Relaxed structures: Cu2HgSiTe4

In Cu2HgSiTe4, one Si atom in 4 was replaced by B or Al. All runs used one cell of 32 atoms, in which the atoms and the lattice relaxed.

B substituting for Si in Cu2HgSiTe4 (I-42m), 1 in 4, relaxed in PBEsol (Quantum ESPRESSO) (doubtful):
{"group": "I-4m2", "cell": {"a": 8.564, "c": 23.405}, "sites": [["B", "2a", 0, 0, 0], ["Cu", "16j", 0.2432, 0.2465, 0.122], ["Hg", "4e", 0, 0, 0.2536], ["Hg", "4f", 0, 0.5, 0.004], ["Si", "2b", 0, 0, 0.5], ["Si", "2c", 0, 0.5, 0.25], ["Si", "2d", 0, 0.5, 0.75], ["Te", "8i", 0, 0.2111, 0.0612], ["Te", "8i", 0, 0.2326, 0.5678], ["Te", "8i", 0, 0.2661, 0.8179], ["Te", "8i", 0, 0.2726, 0.321]]}

Al substituting for Si in Cu2HgSiTe4 (I-42m), 1 in 4, relaxed in PBEsol (Quantum ESPRESSO):
{"group": "I-4m2", "cell": {"a": 8.619, "c": 23.828}, "sites": [["Al", "2a", 0, 0, 0], ["Cu", "16j", 0.2468, 0.2489, 0.3746], ["Hg", "4e", 0, 0, 0.2465], ["Hg", "4f", 0, 0.5, 0.0025], ["Si", "2b", 0, 0, 0.5], ["Si", "2c", 0, 0.5, 0.25], ["Si", "2d", 0, 0.5, 0.75], ["Te", "8i", 0, 0.2321, 0.5675], ["Te", "8i", 0, 0.2345, 0.0698], ["Te", "8i", 0, 0.265, 0.316], ["Te", "8i", 0, 0.2718, 0.8193]]}
